Relaxed structures: Ge3Zr2TiO9

In Ge3Zr2TiO9, one Ge atom in 9 (site 2 of 3) was replaced by B, Ga or Sn. All runs used one cell of 45 atoms, in which the atoms and the lattice relaxed.

Ge3Zr2TiO9 (P3), relaxed in HSE06:
{"group": "P3", "cell": {"a": 5.686, "c": 7.265}, "sites": [["Ge", "1a", 0, 0, 0.6238], ["Ge", "1b", "1/3", "2/3", 0.9656], ["Ge", "1c", "2/3", "1/3", 0.2812], ["O", "3d", 0.184, 0.8154, 0.1416], ["O", "3d", 0.3028, 0.1512, 0.7995], ["O", "3d", 0.5088, 0.0178, 0.4544], ["Ti", "1b", "1/3", "2/3", 0.3515], ["Zr", "1a", 0, 0, 0.0261], ["Zr", "1c", "2/3", "1/3", 0.6805]]}

Ge3Zr2TiO9 (started in P3), relaxed in PBEsol:
{"group": "P3m1", "cell": {"a": 5.689, "c": 7.206}, "sites": [["Ge", "1a", 0, 0, 0.6194], ["Ge", "1b", "1/3", "2/3", 0.9611], ["Ge", "1c", "2/3", "1/3", 0.2775], ["O", "3d", 0.1843, 0.3686, 0.1429], ["O", "3d", 0.3028, 0.1514, 0.8008], ["O", "3d", 0.5092, 0.0184, 0.4558], ["Ti", "1b", "1/3", "2/3", 0.3519], ["Zr", "1a", 0, 0, 0.0267], ["Zr", "1c", "2/3", "1/3", 0.6806]]}

Ge3Zr2TiO9 (P3), relaxed in r2SCAN:
{"group": "P3", "cell": {"a": 5.711, "c": 7.248}, "sites": [["Ge", "1a", 0, 0, 0.3767], ["Ge", "1b", "1/3", "2/3", 0.0351], ["Ge", "1c", "2/3", "1/3", 0.7187], ["O", "3d", 0.1846, 0.3696, 0.8587], ["O", "3d", 0.3017, 0.1509, 0.2007], ["O", "3d", 0.5095, 0.4903, 0.5459], ["Ti", "1b", "1/3", "2/3", 0.6477], ["Zr", "1a", 0, 0, 0.9723], ["Zr", "1c", "2/3", "1/3", 0.3181]]}

Ge3Zr2TiO9 (P3), relaxed in r2SCAN+rVV10:
{"group": "P3", "cell": {"a": 5.704, "c": 7.18}, "sites": [["Ge", "1a", 0, 0, 0.3789], ["Ge", "1b", "1/3", "2/3", 0.7207], ["Ge", "1c", "2/3", "1/3", 0.0375], ["O", "3d", 0.02, 0.5098, 0.5454], ["O", "3d", 0.1502, 0.3008, 0.2003], ["O", "3d", 0.3706, 0.1857, 0.8583], ["Ti", "1c", "2/3", "1/3", 0.647], ["Zr", "1a", 0, 0, 0.9711], ["Zr", "1b", "1/3", "2/3", 0.3171]]}

Ge3Zr2TiO9 (started in P3), relaxed in HISS:
{"group": "P3m1", "cell": {"a": 5.67, "c": 7.209}, "sites": [["Ge", "1a", 0, 0, 0.3758], ["Ge", "1b", "1/3", "2/3", 0.0342], ["Ge", "1c", "2/3", "1/3", 0.7187], ["O", "3d", 0.1852, 0.3704, 0.8583], ["O", "3d", 0.3013, 0.1506, 0.2005], ["O", "3d", 0.5096, 0.0191, 0.5461], ["Ti", "1b", "1/3", "2/3", 0.6485], ["Zr", "1a", 0, 0, 0.9732], ["Zr", "1c", "2/3", "1/3", 0.3193]]}

B substituting for Ge (site 2 of 3) in Ge3Zr2TiO9 (P3), 1 in 9, spin-polarized, relaxed in HSE06:
{"group": "R3", "cell": {"a": 9.832, "c": 22.018}, "sites": [["B", "3a", 0, 0, 0.8687], ["Ge", "3a", 0, 0, 0.2393], ["Ge", "3a", 0, 0, 0.5728], ["Ge", "9b", 0.0002, 0.6678, 0.6783], ["Ge", "9b", 0.0003, 0.3384, 0.7918], ["O", "9b", 0.0012, 0.5197, 0.6212], ["O", "9b", 0.0024, 0.1821, 0.0676], ["O", "9b", 0.0065, 0.8451, 0.5162], ["O", "9b", 0.1387, 0.1385, 0.855], ["O", "9b", 0.1489, 0.4821, 0.3988], ["O", "9b", 0.1496, 0.8161, 0.2855], ["O", "9b", 0.1506, 0.8165, 0.6215], ["O", "9b", 0.1534, 0.4845, 0.0676], ["O", "9b", 0.1618, 0.1555, 0.1827], ["Ti", "9b", 0.0034, 0.667, 0.5525], ["Zr", "3a", 0, 0, 0.1086], ["Zr", "3a", 0, 0, 0.4418], ["Zr", "3a", 0, 0, 0.7636], ["Zr", "9b", 0.0024, 0.3342, 0.9913]]}

B substituting for Ge (site 2 of 3) in Ge3Zr2TiO9 (P3), 1 in 9, spin-polarized, relaxed in PBEsol:
{"group": "R3", "cell": {"a": 9.834, "c": 21.811}, "sites": [["B", "3a", 0, 0, 0.8699], ["Ge", "3a", 0, 0, 0.2406], ["Ge", "3a", 0, 0, 0.5741], ["Ge", "9b", 0.0003, 0.3388, 0.7934], ["Ge", "9b", 0.0015, 0.6672, 0.3465], ["O", "9b", 0, 0.5194, 0.6207], ["O", "9b", 0.0004, 0.5171, 0.2878], ["O", "9b", 0.0026, 0.1822, 0.0669], ["O", "9b", 0.0071, 0.8453, 0.5156], ["O", "9b", 0.1395, 0.1392, 0.8553], ["O", "9b", 0.1487, 0.4817, 0.399], ["O", "9b", 0.1501, 0.8166, 0.2846], ["O", "9b", 0.1535, 0.4846, 0.0669], ["O", "9b", 0.1623, 0.1554, 0.182], ["Ti", "9b", 0.0036, 0.667, 0.5521], ["Zr", "3a", 0, 0, 0.1083], ["Zr", "3a", 0, 0, 0.4416], ["Zr", "3a", 0, 0, 0.7644], ["Zr", "9b", 0.0024, 0.334, 0.9911]]}

B substituting for Ge (site 2 of 3) in Ge3Zr2TiO9 (P3), 1 in 9, spin-polarized, relaxed in r2SCAN:
{"group": "R3", "cell": {"a": 9.872, "c": 21.963}, "sites": [["B", "3a", 0, 0, 0.8689], ["Ge", "3a", 0, 0, 0.2395], ["Ge", "3a", 0, 0, 0.5729], ["Ge", "9b", 0.0003, 0.6679, 0.6785], ["Ge", "9b", 0.0003, 0.3381, 0.792], ["O", "9b", 0.0015, 0.5204, 0.6212], ["O", "9b", 0.0024, 0.1826, 0.0676], ["O", "9b", 0.0065, 0.8457, 0.5164], ["O", "9b", 0.1385, 0.1383, 0.8548], ["O", "9b", 0.1482, 0.4814, 0.3991], ["O", "9b", 0.1492, 0.8156, 0.2856], ["O", "9b", 0.1504, 0.816, 0.6215], ["O", "9b", 0.1529, 0.484, 0.0676], ["O", "9b", 0.1612, 0.1549, 0.1829], ["Ti", "9b", 0.0035, 0.6671, 0.552], ["Zr", "3a", 0, 0, 0.1082], ["Zr", "3a", 0, 0, 0.4414], ["Zr", "3a", 0, 0, 0.7634], ["Zr", "9b", 0.0025, 0.3342, 0.9908]]}

B substituting for Ge (site 2 of 3) in Ge3Zr2TiO9 (P3), 1 in 9, spin-polarized, relaxed in r2SCAN+rVV10:
{"group": "R3", "cell": {"a": 9.864, "c": 21.736}, "sites": [["B", "3a", 0, 0, 0.8695], ["Ge", "3a", 0, 0, 0.2402], ["Ge", "3a", 0, 0, 0.5736], ["Ge", "9b", 0.0001, 0.6678, 0.6794], ["Ge", "9b", 0.0003, 0.3383, 0.7928], ["O", "9b", 0.0015, 0.521, 0.6211], ["O", "9b", 0.0025, 0.183, 0.0674], ["O", "9b", 0.0066, 0.8462, 0.5162], ["O", "9b", 0.1385, 0.1383, 0.8547], ["O", "9b", 0.1476, 0.4808, 0.3992], ["O", "9b", 0.1488, 0.8152, 0.2855], ["O", "9b", 0.1496, 0.8154, 0.6214], ["O", "9b", 0.1525, 0.4835, 0.0674], ["O", "9b", 0.1609, 0.1545, 0.1827], ["Ti", "9b", 0.0037, 0.6671, 0.5517], ["Zr", "3a", 0, 0, 0.1078], ["Zr", "3a", 0, 0, 0.4409], ["Zr", "3a", 0, 0, 0.7632], ["Zr", "9b", 0.0025, 0.3341, 0.9904]]}

Ga substituting for Ge (site 2 of 3) in Ge3Zr2TiO9 (P3), 1 in 9, spin-polarized, relaxed in HSE06:
{"group": "R3", "cell": {"a": 9.847, "c": 21.827}, "sites": [["Ga", "3a", 0, 0, 0.9025], ["Ge", "3a", 0, 0, 0.2397], ["Ge", "3a", 0, 0, 0.573], ["Ge", "9b", 0.0001, 0.3336, 0.4588], ["Ge", "9b", 0.0011, 0.6669, 0.6782], ["O", "9b", 0, 0.1819, 0.4004], ["O", "9b", 0.0001, 0.1819, 0.7333], ["O", "9b", 0.0003, 0.8427, 0.1822], ["O", "9b", 0.0019, 0.5182, 0.6196], ["O", "9b", 0.1483, 0.8149, 0.2865], ["O", "9b", 0.1506, 0.8155, 0.6196], ["O", "9b", 0.1515, 0.4848, 0.7337], ["O", "9b", 0.1576, 0.1573, 0.5155], ["O", "9b", 0.1602, 0.1602, 0.8479], ["Ti", "9b", 0.0001, 0.6667, 0.5495], ["Zr", "3a", 0, 0, 0.1068], ["Zr", "3a", 0, 0, 0.4401], ["Zr", "3a", 0, 0, 0.7726], ["Zr", "9b", 0.0002, 0.334, 0.9915]]}

Ga substituting for Ge (site 2 of 3) in Ge3Zr2TiO9 (P3), 1 in 9, spin-polarized, relaxed in PBEsol:
{"group": "R3", "cell": {"a": 9.853, "c": 21.631}, "sites": [["Ga", "3a", 0, 0, 0.2372], ["Ge", "3a", 0, 0, 0.5742], ["Ge", "3a", 0, 0, 0.9076], ["Ge", "9b", 0.0001, 0.333, 0.127], ["Ge", "9b", 0.0008, 0.667, 0.0131], ["O", "9b", 0, 0.8404, 0.1808], ["O", "9b", 0, 0.182, 0.7333], ["O", "9b", 0.0002, 0.182, 0.0663], ["O", "9b", 0.0004, 0.8431, 0.515], ["O", "9b", 0.0014, 0.5182, 0.9525], ["O", "9b", 0.1486, 0.8152, 0.6194], ["O", "9b", 0.1501, 0.8154, 0.9525], ["O", "9b", 0.1514, 0.4846, 0.0666], ["O", "9b", 0.1573, 0.1569, 0.8483], ["Ti", "9b", 0.0001, 0.6667, 0.5493], ["Zr", "3a", 0, 0, 0.106], ["Zr", "3a", 0, 0, 0.44], ["Zr", "3a", 0, 0, 0.7733], ["Zr", "9b", 0.0001, 0.3331, 0.6579]]}

Ga substituting for Ge (site 2 of 3) in Ge3Zr2TiO9 (P3), 1 in 9, spin-polarized, relaxed in r2SCAN:
{"group": "R3", "cell": {"a": 9.888, "c": 21.766}, "sites": [["Ga", "3a", 0, 0, 0.9026], ["Ge", "3a", 0, 0, 0.2397], ["Ge", "3a", 0, 0, 0.573], ["Ge", "9b", 0.0002, 0.3331, 0.7923], ["Ge", "9b", 0.0012, 0.6669, 0.6785], ["O", "9b", 0, 0.8404, 0.8478], ["O", "9b", 0, 0.1825, 0.4005], ["O", "9b", 0.0001, 0.1824, 0.7334], ["O", "9b", 0.0004, 0.8435, 0.1823], ["O", "9b", 0.002, 0.5187, 0.6197], ["O", "9b", 0.1477, 0.8143, 0.2867], ["O", "9b", 0.1503, 0.8149, 0.6196], ["O", "9b", 0.151, 0.4842, 0.7337], ["O", "9b", 0.1569, 0.1565, 0.5156], ["Ti", "9b", 0.0001, 0.6667, 0.5492], ["Zr", "3a", 0, 0, 0.1063], ["Zr", "3a", 0, 0, 0.4396], ["Zr", "3a", 0, 0, 0.7723], ["Zr", "9b", 0.0002, 0.334, 0.991]]}

Ga substituting for Ge (site 2 of 3) in Ge3Zr2TiO9 (P3), 1 in 9, spin-polarized, relaxed in r2SCAN+rVV10:
{"group": "R3", "cell": {"a": 9.877, "c": 21.572}, "sites": [["Ga", "3a", 0, 0, 0.9034], ["Ge", "3a", 0, 0, 0.2403], ["Ge", "3a", 0, 0, 0.5736], ["Ge", "9b", 0.0002, 0.3331, 0.7931], ["Ge", "9b", 0.0013, 0.6668, 0.6792], ["O", "9b", 0, 0.8409, 0.8477], ["O", "9b", 0, 0.183, 0.4003], ["O", "9b", 0.0001, 0.1828, 0.7333], ["O", "9b", 0.0003, 0.8438, 0.1821], ["O", "9b", 0.0021, 0.5191, 0.6196], ["O", "9b", 0.1471, 0.8137, 0.2865], ["O", "9b", 0.1498, 0.8144, 0.6195], ["O", "9b", 0.1505, 0.4837, 0.7336], ["O", "9b", 0.1565, 0.1562, 0.5154], ["Ti", "9b", 0.0001, 0.6667, 0.549], ["Zr", "3a", 0, 0, 0.106], ["Zr", "3a", 0, 0, 0.4393], ["Zr", "3a", 0, 0, 0.7721], ["Zr", "9b", 0.0001, 0.3342, 0.9906]]}

Ga substituting for Ge (site 2 of 3) in Ge3Zr2TiO9 (P3), 1 in 9, spin-polarized, relaxed in HISS:
{"group": "R3", "cell": {"a": 9.818, "c": 21.669}, "sites": [["Ga", "3a", 0, 0, 0.9023], ["Ge", "3a", 0, 0, 0.2396], ["Ge", "3a", 0, 0, 0.5729], ["Ge", "9b", 0.0003, 0.3333, 0.792], ["Ge", "9b", 0.0013, 0.6668, 0.6781], ["O", "9b", 0, 0.5195, 0.9531], ["O", "9b", 0, 0.1827, 0.4004], ["O", "9b", 0.0001, 0.1826, 0.7334], ["O", "9b", 0.0002, 0.8433, 0.1824], ["O", "9b", 0.0021, 0.519, 0.6196], ["O", "9b", 0.1499, 0.8145, 0.6196], ["O", "9b", 0.1508, 0.484, 0.7337], ["O", "9b", 0.1569, 0.1567, 0.5156], ["O", "9b", 0.1596, 0.1596, 0.848], ["Ti", "9b", 0.0003, 0.6667, 0.5495], ["Zr", "3a", 0, 0, 0.1069], ["Zr", "3a", 0, 0, 0.4401], ["Zr", "3a", 0, 0, 0.7726], ["Zr", "9b", 0.0002, 0.3342, 0.9913]]}

Sn substituting for Ge (site 2 of 3) in Ge3Zr2TiO9 (P3), 1 in 9, relaxed in HSE06:
{"group": "R3", "cell": {"a": 9.868, "c": 21.791}, "sites": [["Ge", "3a", 0, 0, 0.2393], ["Ge", "3a", 0, 0, 0.5725], ["Ge", "9b", 0.0002, 0.669, 0.0111], ["Ge", "9b", 0.0005, 0.3324, 0.7921], ["O", "9b", 0, 0.1812, 0.7335], ["O", "9b", 0.0001, 0.5196, 0.9531], ["O", "9b", 0.0002, 0.8358, 0.8462], ["O", "9b", 0.0007, 0.1825, 0.4002], ["O", "9b", 0.0015, 0.8441, 0.1817], ["O", "9b", 0.003, 0.5173, 0.6192], ["O", "9b", 0.1513, 0.484, 0.7336], ["O", "9b", 0.1519, 0.8155, 0.619], ["O", "9b", 0.1575, 0.1559, 0.5149], ["Sn", "3a", 0, 0, 0.9178], ["Ti", "9b", 0.0009, 0.6676, 0.2148], ["Zr", "3a", 0, 0, 0.1063], ["Zr", "3a", 0, 0, 0.4396], ["Zr", "3a", 0, 0, 0.7748], ["Zr", "9b", 0.0034, 0.3339, 0.3251]]}

Sn substituting for Ge (site 2 of 3) in Ge3Zr2TiO9 (P3), 1 in 9, relaxed in PBEsol:
{"group": "R3", "cell": {"a": 9.87, "c": 21.62}, "sites": [["Ge", "3a", 0, 0, 0.2405], ["Ge", "3a", 0, 0, 0.5738], ["Ge", "9b", 0.0001, 0.6691, 0.0127], ["Ge", "9b", 0.0007, 0.3322, 0.7935], ["O", "9b", 0.0001, 0.5198, 0.9528], ["O", "9b", 0.0002, 0.8365, 0.8455], ["O", "9b", 0.0002, 0.1813, 0.7329], ["O", "9b", 0.0005, 0.1824, 0.3998], ["O", "9b", 0.0014, 0.8442, 0.1814], ["O", "9b", 0.0033, 0.5174, 0.6187], ["O", "9b", 0.1515, 0.4841, 0.7331], ["O", "9b", 0.1521, 0.8154, 0.6185], ["O", "9b", 0.1573, 0.1558, 0.5146], ["Sn", "3a", 0, 0, 0.9194], ["Ti", "9b", 0, 0.666, 0.8815], ["Zr", "3a", 0, 0, 0.1063], ["Zr", "3a", 0, 0, 0.4396], ["Zr", "3a", 0, 0, 0.7749], ["Zr", "9b", 0.0034, 0.3339, 0.3249]]}

Sn substituting for Ge (site 2 of 3) in Ge3Zr2TiO9 (P3), 1 in 9, relaxed in r2SCAN:
{"group": "R3", "cell": {"a": 9.908, "c": 21.744}, "sites": [["Ge", "3a", 0, 0, 0.5726], ["Ge", "3a", 0, 0, 0.9059], ["Ge", "9b", 0.0002, 0.669, 0.3447], ["Ge", "9b", 0.0005, 0.3323, 0.1257], ["O", "9b", 0.0001, 0.5202, 0.2865], ["O", "9b", 0.0002, 0.8367, 0.1796], ["O", "9b", 0.0007, 0.183, 0.7336], ["O", "9b", 0.0014, 0.8447, 0.5152], ["O", "9b", 0.003, 0.5177, 0.9526], ["O", "9b", 0.1507, 0.4834, 0.0671], ["O", "9b", 0.1514, 0.815, 0.9524], ["O", "9b", 0.1516, 0.485, 0.7335], ["O", "9b", 0.1569, 0.1553, 0.8484], ["Sn", "3a", 0, 0, 0.2512], ["Ti", "9b", 0, 0.6657, 0.2146], ["Zr", "3a", 0, 0, 0.1078], ["Zr", "3a", 0, 0, 0.4392], ["Zr", "3a", 0, 0, 0.7725], ["Zr", "9b", 0.0034, 0.3339, 0.6579]]}

Sn substituting for Ge (site 2 of 3) in Ge3Zr2TiO9 (P3), 1 in 9, relaxed in r2SCAN+rVV10:
{"group": "R3", "cell": {"a": 9.898, "c": 21.536}, "sites": [["Ge", "3a", 0, 0, 0.5733], ["Ge", "3a", 0, 0, 0.9066], ["Ge", "9b", 0.0002, 0.6691, 0.3456], ["Ge", "9b", 0.0005, 0.3323, 0.1264], ["O", "9b", 0, 0.1822, 0.0666], ["O", "9b", 0.0001, 0.5209, 0.2865], ["O", "9b", 0.0002, 0.8371, 0.1794], ["O", "9b", 0.0007, 0.1835, 0.7335], ["O", "9b", 0.0014, 0.8451, 0.515], ["O", "9b", 0.0032, 0.5183, 0.9524], ["O", "9b", 0.1502, 0.4829, 0.0669], ["O", "9b", 0.151, 0.8144, 0.9523], ["O", "9b", 0.1565, 0.155, 0.8483], ["Sn", "3a", 0, 0, 0.2519], ["Ti", "9b", 0, 0.6658, 0.2144], ["Zr", "3a", 0, 0, 0.1074], ["Zr", "3a", 0, 0, 0.4388], ["Zr", "3a", 0, 0, 0.7722], ["Zr", "9b", 0.0035, 0.3339, 0.6575]]}

Sn substituting for Ge (site 2 of 3) in Ge3Zr2TiO9 (P3), 1 in 9, relaxed in HISS:
{"group": "R3", "cell": {"a": 9.841, "c": 21.62}, "sites": [["Ge", "3a", 0, 0, 0.5725], ["Ge", "3a", 0, 0, 0.9058], ["Ge", "9b", 0.0002, 0.6689, 0.3444], ["Ge", "9b", 0.0004, 0.3324, 0.1254], ["O", "9b", 0.0001, 0.5205, 0.2864], ["O", "9b", 0.0002, 0.8366, 0.1798], ["O", "9b", 0.0007, 0.1833, 0.7335], ["O", "9b", 0.0014, 0.8447, 0.5152], ["O", "9b", 0.0028, 0.5181, 0.9525], ["O", "9b", 0.1504, 0.4831, 0.067], ["O", "9b", 0.1508, 0.8146, 0.9524], ["O", "9b", 0.1514, 0.4847, 0.7336], ["O", "9b", 0.1569, 0.1554, 0.8484], ["Sn", "3a", 0, 0, 0.2509], ["Ti", "9b", 0, 0.6657, 0.2149], ["Zr", "3a", 0, 0, 0.1081], ["Zr", "3a", 0, 0, 0.4395], ["Zr", "3a", 0, 0, 0.7729], ["Zr", "9b", 0.0033, 0.3339, 0.6582]]}
